Relaxed structures: CrZrCN

Biaxial strain was applied to CrZrCN in the (0001) plane. Positive strain is tensile. The atoms and the rest of the lattice relaxed, so that the only stress is the imposed one.

CrZrCN (R3m), -0.5% biaxial strain in the (0001) plane, spin-polarized, not the ground state, relaxed in PBEsol (VASP):
{"group": "R3m", "cell": {"a": 3.127, "c": 14.645}, "sites": [["C", "3a", 0, 0, 0.9894], ["Cr", "3a", 0, 0, 0.2536], ["N", "3a", 0, 0, 0.5061], ["Zr", "3a", 0, 0, 0.7509]]}

CrZrCN (R3m), -1% biaxial strain in the (0001) plane, spin-polarized, not the ground state, relaxed in PBEsol (VASP):
{"group": "R3m", "cell": {"a": 3.111, "c": 14.692}, "sites": [["C", "3a", 0, 0, 0.9893], ["Cr", "3a", 0, 0, 0.2536], ["N", "3a", 0, 0, 0.5063], ["Zr", "3a", 0, 0, 0.7509]]}

CrZrCN (R3m), -1.5% biaxial strain in the (0001) plane, spin-polarized, not the ground state, relaxed in PBEsol (VASP):
{"group": "R3m", "cell": {"a": 3.095, "c": 14.741}, "sites": [["C", "3a", 0, 0, 0.9892], ["Cr", "3a", 0, 0, 0.2536], ["N", "3a", 0, 0, 0.5065], ["Zr", "3a", 0, 0, 0.7508]]}

CrZrCN (R3m), -1.5% biaxial strain in the (0001) plane, other dimensions held, spin-polarized, not the ground state, relaxed in PBEsol (VASP):
{"group": "R3m", "cell": {"a": 3.095, "c": 14.599}, "sites": [["C", "3a", 0, 0, 0.9891], ["Cr", "3a", 0, 0, 0.2533], ["N", "3a", 0, 0, 0.5068], ["Zr", "3a", 0, 0, 0.7508]]}
